Relaxed structures: BaCdS2

In BaCdS2, one Cd atom in 8 was replaced by Zn, Au or Tl. All runs used one cell of 32 atoms, in which the atoms and the lattice relaxed.

BaCdS2 (Pnma), relaxed in HISS (doubtful: this method may have relaxed the cell to another structure than the given one):
{"group": "Pnma", "cell": {"a": 7.37, "b": 4.172, "c": 14.092}, "sites": [["Ba", "4c", 0.1558, 0.75, 0.8609], ["Cd", "4c", 0.1751, 0.25, 0.6201], ["S", "4c", 0.0767, 0.75, 0.2616], ["S", "4c", 0.2391, 0.25, 0.0308]]}

Zn substituting for Cd in BaCdS2 (Pnma), 1 in 8, relaxed in PBEsol:
32
Lattice="-7.1785 -4.1327 -0.1359 7.1785 -4.1327 0.1359 0.2599 4.1327 13.8264" pbc="T T T"
S 1.86 -5.163 0.361
S 1.86 -1.036 0.361
Cd -4.426 -3.1 1.392
Cd 2.826 -3.1 1.446
Ba -0.932 -5.154 2.01
Ba -0.932 -1.045 2.01
S -2.857 -3.1 3.343
S -6.391 -3.1 3.4
S 4.284 -3.1 3.446
S 0.673 -3.1 3.704
Ba 2.576 -5.164 5.044
Ba 2.576 -1.035 5.044
Zn -1.113 -3.1 5.145
Cd 6.183 -3.1 5.397
S -1.613 -5.054 6.376
S -1.613 -1.145 6.376
S 2.067 -3.1 7.381
S 1.901 1.033 7.351
Cd -5.916 -1.007 8.432
Cd 1.263 -1.059 8.568
Ba -2.311 1.033 8.748
Ba -2.362 -3.1 8.754
S -0.53 -1.044 10.273
S -4.059 -1.023 10.402
S 6.649 -1.022 10.409
S 3.12 -1.043 10.538
Ba 1.198 -3.1 11.891
Ba 1.197 1.033 11.876
Cd -2.443 -1.029 12.285
Cd 4.736 -1.037 12.421
S -1.661 -3.1 13.52
S -1.648 1.033 13.517

Zn substituting for Cd in BaCdS2 (Pnma), 1 in 8, relaxed in r2SCAN (doubtful: this method may have relaxed the cell to another structure than the given one):
32
Lattice="-7.3433 -4.1767 -0.1146 7.3433 -4.1767 0.1146 0.2202 4.1767 14.0728" pbc="T T T"
S 1.831 -5.219 0.421
S 1.831 -1.046 0.421
Cd 2.971 -3.133 1.329
Cd -4.739 -3.133 1.547
Ba -1.02 -5.186 2.052
Ba -1.02 -1.079 2.052
S -3.026 -3.133 3.383
S -6.664 -3.133 3.527
S 4.274 -3.133 3.459
S 0.545 -3.133 3.839
Ba 2.544 -5.214 5.123
Ba 2.544 -1.051 5.123
Zn -1.256 -3.133 5.244
Cd 6.146 -3.133 5.418
S -1.762 -5.113 6.465
S -1.762 -1.152 6.465
S 2.119 -3.133 7.542
S 1.952 1.044 7.521
Cd -5.946 -1.021 8.662
Cd 1.397 -1.068 8.776
Ba -2.396 -3.133 8.901
Ba -2.337 1.044 8.892
S -0.478 -1.063 10.435
S 6.865 -1.025 10.55
S -4.104 -1.031 10.635
S 3.239 -1.057 10.749
Ba 1.278 -3.133 12.138
Ba 1.255 1.044 12.112
Cd -2.344 -1.014 12.413
Cd 4.999 -1.075 12.527
S -1.772 -3.133 13.734
S -1.641 1.044 13.707

Zn substituting for Cd in BaCdS2 (Pnma), 1 in 8, relaxed in HISS (doubtful: this method may have relaxed the cell to another structure than the given one):
32
Lattice="-7.3463 -4.1482 -0.0919 7.3463 -4.1482 0.0919 0.1771 4.1482 14.0457" pbc="T T T"
S 1.802 -5.182 0.434
S 1.802 -1.04 0.434
Cd 2.98 -3.111 1.286
Cd -4.809 -3.111 1.588
Ba -1.03 -5.143 2.05
Ba -1.03 -1.079 2.05
S -3.057 -3.111 3.356
S 4.254 -3.111 3.419
S -6.704 -3.111 3.569
S 0.504 -3.111 3.862
Ba 2.538 -5.177 5.097
Ba 2.538 -1.045 5.097
Zn -1.282 -3.111 5.271
Cd 6.104 -3.111 5.388
S -1.821 -5.09 6.464
S -1.821 -1.132 6.464
S 2.1 -3.111 7.526
S 1.954 1.037 7.509
Cd -5.951 -1.016 8.665
Cd 1.395 -1.058 8.757
Ba -2.435 -3.111 8.895
Ba -2.382 1.037 8.89
S -0.486 -1.059 10.396
S 6.86 -1.015 10.488
S -4.125 -1.023 10.647
S 3.221 -1.051 10.739
Ba 1.258 -3.111 12.119
Ba 1.225 1.037 12.088
Cd -2.324 -1.006 12.366
Cd 5.022 -1.068 12.458
S -1.827 -3.111 13.703
S -1.64 1.037 13.654

Zn substituting for Cd in BaCdS2 (Pnma), 1 in 8, relaxed in HSE06 (doubtful: this method may have relaxed the cell to another structure than the given one):
32
Lattice="-7.3751 -4.1622 -0.0906 7.3751 -4.1622 0.0906 0.1748 4.1622 14.0948" pbc="T T T"
S 1.795 -5.199 0.429
S 1.795 -1.045 0.429
Cd 3.004 -3.122 1.27
Cd -4.831 -3.122 1.586
Ba -1.034 -5.161 2.07
Ba -1.034 -1.082 2.07
S -3.073 -3.122 3.367
S 4.266 -3.122 3.428
S -6.732 -3.122 3.588
S 0.501 -3.122 3.88
Ba 2.549 -5.194 5.108
Ba 2.549 -1.049 5.108
Zn -1.296 -3.122 5.294
Cd 6.121 -3.122 5.409
S -1.846 -5.108 6.495
S -1.846 -1.135 6.495
S 2.119 -3.122 7.546
S 1.975 1.041 7.529
Cd -5.974 -1.02 8.692
Cd 1.401 -1.061 8.783
Ba -2.448 -3.122 8.934
Ba -2.396 1.041 8.929
S -0.489 -1.063 10.431
S 6.886 -1.018 10.521
S -4.141 -1.027 10.686
S 3.234 -1.054 10.777
Ba 1.227 1.041 12.121
Ba 1.266 -3.122 12.152
Cd -2.332 -1.006 12.415
Cd 5.043 -1.075 12.506
S -1.634 1.041 13.71
S -1.829 -3.122 13.759

Au substituting for Cd in BaCdS2 (Pnma), 1 in 8, relaxed in PBEsol:
32
Lattice="-7.0559 -4.1851 -0.0509 7.0559 -4.1851 0.0509 0.0966 4.1851 13.7707" pbc="T T T"
S 1.861 -5.217 0.325
S 1.861 -1.06 0.325
Cd -4.263 -3.139 1.348
Cd 2.774 -3.139 1.472
Ba -0.894 -5.22 1.994
Ba -0.894 -1.058 1.994
S -6.209 -3.139 3.428
S -2.78 -3.139 3.41
S 0.802 -3.139 3.529
S 4.311 -3.139 3.46
Ba 2.603 -5.215 5.025
Ba 2.603 -1.062 5.025
Au -0.97 -3.139 5.215
Cd -0.761 1.046 5.413
S -1.511 -5.203 6.546
S -1.511 -1.074 6.546
S 1.696 1.046 7.242
S 1.849 -3.139 7.302
Cd 0.798 -5.197 8.309
Cd 0.798 -1.081 8.309
Ba -2.512 -3.139 8.754
Ba -2.492 1.046 8.833
S -4.228 -1.058 10.348
S -0.709 -1.066 10.291
S 6.347 -1.027 10.342
S 2.828 -1.035 10.399
Ba 1.023 -3.139 11.804
Ba 1.011 1.046 11.797
Cd -2.644 -1.07 12.262
Cd 4.412 -1.023 12.313
S -1.844 1.046 13.471
S 5.246 1.046 13.55

Au substituting for Cd in BaCdS2 (Pnma), 1 in 8, relaxed in r2SCAN (doubtful: this method may have relaxed the cell to another structure than the given one):
32
Lattice="-7.3832 -4.167 -0.1501 7.3832 -4.167 0.1501 0.2919 4.167 14.153" pbc="T T T"
S 1.773 -5.194 0.409
S 1.773 -1.057 0.409
Cd 2.906 -3.125 1.388
Cd -4.792 -3.125 1.452
Ba -1.072 -5.169 2.048
Ba -1.072 -1.082 2.048
S -3.119 -3.125 3.246
S -6.734 -3.125 3.539
S 4.302 -3.125 3.481
S 0.659 -3.125 3.739
Ba 2.613 -5.23 5.15
Ba 2.613 -1.021 5.15
Au -0.912 -3.125 5.504
Cd 6.177 -3.125 5.482
S -1.808 -5.15 6.545
S -1.808 -1.1 6.545
S 2.23 -3.125 7.591
S 2.039 1.042 7.586
Cd -5.886 -1.01 8.697
Cd 1.498 -1.073 8.847
Ba -2.356 -3.125 8.949
Ba -2.287 1.042 8.998
S -0.409 -1.075 10.48
S 6.974 -1.008 10.63
S -4.064 -1.029 10.688
S 3.319 -1.054 10.838
Ba 1.326 -3.125 12.218
Ba 1.312 1.042 12.181
Cd -2.29 -1.024 12.46
Cd 5.093 -1.06 12.61
S -1.581 1.042 13.73
S 5.634 1.042 13.958

Tl substituting for Cd in BaCdS2 (Pnma), 1 in 8, spin-polarized, relaxed in PBEsol:
32
Lattice="-7.1974 -4.1713 0.0068 7.1974 -4.1713 -0.0068 -0.0128 4.1713 13.8595" pbc="T T T"
S -5.26 -5.202 0.289
S 1.938 -5.226 0.282
Cd -4.421 -3.128 1.476
Cd 2.795 -3.128 1.467
Ba -0.916 -5.219 1.947
Ba -0.916 -1.038 1.947
S -2.799 -3.128 3.353
S 0.901 -3.128 3.393
S 4.434 -3.128 3.357
S -6.397 -3.128 3.558
Ba 2.69 -5.204 4.929
Ba 2.69 -1.052 4.929
Cd -0.82 1.043 5.443
Tl -0.781 -3.128 5.492
S 5.382 -1.17 6.668
S -1.815 -0.916 6.674
S 1.675 1.043 7.238
S 1.675 -3.128 7.29
Cd 0.829 -5.238 8.452
Cd 0.829 -1.019 8.452
Ba -2.683 -3.128 8.917
Ba -2.698 1.043 8.999
S -0.81 -1.054 10.325
S 6.387 -1.031 10.318
S -4.42 -1.069 10.486
S 2.777 -1.017 10.479
Ba 0.915 -3.128 11.866
Ba 0.9 1.043 11.883
Cd -2.829 -1.046 12.4
Cd 4.369 -1.04 12.393
S -1.915 -3.128 13.529
S -1.912 1.043 13.519

Tl substituting for Cd in BaCdS2 (Pnma), 1 in 8, spin-polarized, relaxed in r2SCAN (doubtful):
32
Lattice="-7.3894 -4.2149 0.0494 7.3894 -4.2149 -0.0494 -0.0948 4.2149 14.1499" pbc="T T T"
S 1.817 -5.284 0.379
S 1.817 -1.038 0.379
Cd 2.563 -3.161 1.576
Cd -4.871 -3.161 1.691
Ba -1.117 -5.266 1.969
Ba -1.117 -1.056 1.969
S 4.347 -3.161 3.346
S -3.064 -3.161 3.402
S 0.71 -3.161 3.513
S -6.796 -3.161 3.749
Ba 2.601 -5.274 5.021
Ba 2.601 -1.048 5.021
Cd 6.189 -3.161 5.405
Tl -0.931 -3.161 5.648
S 5.33 -1.168 6.723
S -2.06 -0.939 6.772
S 1.776 1.054 7.448
S 1.7 -3.161 7.452
Cd 1.106 -1.029 8.735
Cd -6.283 -1.079 8.784
Ba -2.698 -3.161 9.088
Ba -2.696 1.054 9.145
S 6.68 -1.045 10.429
S -0.709 -1.062 10.478
S 2.961 -1.041 10.734
S -4.428 -1.067 10.783
Ba 1.025 -3.161 12.169
Ba 1.014 1.054 12.176
Cd 4.817 -1.052 12.428
Cd -2.572 -1.055 12.477
S -1.931 -3.161 13.737
S -1.911 1.054 13.721
